Relaxed structures: HfZr3O8

Biaxial strain was applied to HfZr3O8 in the (010) plane. Positive strain is tensile. Indices refer to the conventional cell of the ordered crystal (Pmm2). On the tetragonal axes of the simpler crystal in which Zr and Hf aren't told apart, (010) is of the type {100}. The atoms and the rest of the lattice relaxed, so that the only stress is the imposed one.

HfZr3O8 (Pmm2), +0.5% biaxial strain in the (010) plane, relaxed in PBE:
{"group": "Pmm2", "cell": {"a": 3.635, "b": 7.204, "c": 5.305}, "sites": [["Hf", "1d", 0.5, 0.5, 0.4978], ["O", "1a", 0, 0, 0.3092], ["O", "1a", 0, 0, 0.809], ["O", "1b", 0, 0.5, 0.3099], ["O", "1b", 0, 0.5, 0.8073], ["O", "2h", 0.5, 0.2508, 0.691], ["O", "2h", 0.5, 0.2518, 0.1915], ["Zr", "1c", 0.5, 0, 0.5003], ["Zr", "2g", 0, 0.2506, 0.0008]]}

HfZr3O8 (Pmm2), +1% biaxial strain in the (010) plane, relaxed in PBE:
{"group": "Pmm2", "cell": {"a": 3.653, "b": 7.176, "c": 5.331}, "sites": [["Hf", "1d", 0.5, 0.5, 0.4966], ["O", "1a", 0, 0, 0.311], ["O", "1a", 0, 0, 0.8105], ["O", "1b", 0, 0.5, 0.3118], ["O", "1b", 0, 0.5, 0.809], ["O", "2h", 0.5, 0.2509, 0.6894], ["O", "2h", 0.5, 0.252, 0.1897], ["Zr", "1c", 0.5, 0, 0.4994], ["Zr", "2g", 0, 0.2506, 0.0017]]}

HfZr3O8 (Pmm2), +1.5% biaxial strain in the (010) plane, relaxed in PBE:
{"group": "Pmm2", "cell": {"a": 3.672, "b": 7.148, "c": 5.357}, "sites": [["Hf", "1d", 0.5, 0.5, 0.4953], ["O", "1a", 0, 0, 0.3127], ["O", "1a", 0, 0, 0.8121], ["O", "1b", 0, 0.5, 0.3136], ["O", "1b", 0, 0.5, 0.8109], ["O", "2h", 0.5, 0.2509, 0.6878], ["O", "2h", 0.5, 0.2521, 0.188], ["Zr", "1c", 0.5, 0, 0.4985], ["Zr", "2g", 0, 0.2506, 0.0027]]}

HfZr3O8 (Pmm2), +1.5% biaxial strain in the (010) plane, other dimensions held, relaxed in PBE:
{"group": "Pmm2", "cell": {"a": 3.672, "b": 7.233, "c": 5.357}, "sites": [["Hf", "1d", 0.5, 0.5, 0.4965], ["O", "1a", 0, 0, 0.3143], ["O", "1a", 0, 0, 0.8142], ["O", "1b", 0, 0.5, 0.3146], ["O", "1b", 0, 0.5, 0.8124], ["O", "2h", 0.5, 0.2509, 0.6859], ["O", "2h", 0.5, 0.2521, 0.1866], ["Zr", "1c", 0.5, 0, 0.4997], ["Zr", "2g", 0, 0.2507, 0.0016]]}
